Relaxed structures: FeCl2

Biaxial strain was applied to FeCl2 in the (001) plane. Positive strain is tensile. The atoms and the rest of the lattice relaxed, so that the only stress is the imposed one.

FeCl2 (C2/m), spin-polarized, not the ground state, relaxed in rev-vdW-DF2 (VASP):
{"group": "C2/m", "cell": {"a": 6.214, "b": 3.444, "c": 6.132, "beta": 109.82}, "sites": [["Cl", "4i", 0.2483, 0, 0.7615], ["Fe", "2a", 0, 0, 0]]}

FeCl2 (C2/m), -3% biaxial strain in the (001) plane, spin-polarized, not the ground state, relaxed in rev-vdW-DF2 (VASP):
{"group": "C2/m", "cell": {"a": 6.027, "b": 3.341, "c": 6.214, "beta": 108.68}, "sites": [["Cl", "4i", 0.2466, 0, 0.7579], ["Fe", "2a", 0, 0, 0]]}

FeCl2 (C2/m), -1.5% biaxial strain in the (001) plane, spin-polarized, not the ground state, relaxed in rev-vdW-DF2 (VASP):
{"group": "C2/m", "cell": {"a": 6.12, "b": 3.393, "c": 6.173, "beta": 109.26}, "sites": [["Cl", "4i", 0.2474, 0, 0.7597], ["Fe", "2a", 0, 0, 0]]}

FeCl2 (C2/m), +1.5% biaxial strain in the (001) plane, spin-polarized, not the ground state, relaxed in rev-vdW-DF2 (VASP):
{"group": "C2/m", "cell": {"a": 6.306, "b": 3.496, "c": 6.089, "beta": 110.32}, "sites": [["Cl", "4i", 0.2495, 0, 0.7633], ["Fe", "2a", 0, 0, 0]]}

FeCl2 (C2/m), +3% biaxial strain in the (001) plane, spin-polarized, not the ground state, relaxed in rev-vdW-DF2 (VASP):
{"group": "C2/m", "cell": {"a": 6.399, "b": 3.548, "c": 6.045, "beta": 110.89}, "sites": [["Cl", "4i", 0.2495, 0.5, 0.2351], ["Fe", "2a", 0, 0, 0]]}

FeCl2 (C2/m), +3% biaxial strain in the (001) plane, other dimensions held, spin-polarized, not the ground state, relaxed in rev-vdW-DF2 (VASP):
{"group": "C2/m", "cell": {"a": 6.399, "b": 3.548, "c": 6.154, "beta": 110.37}, "sites": [["Cl", "4i", 0.2477, 0.5, 0.2311], ["Fe", "2a", 0, 0, 0]]}
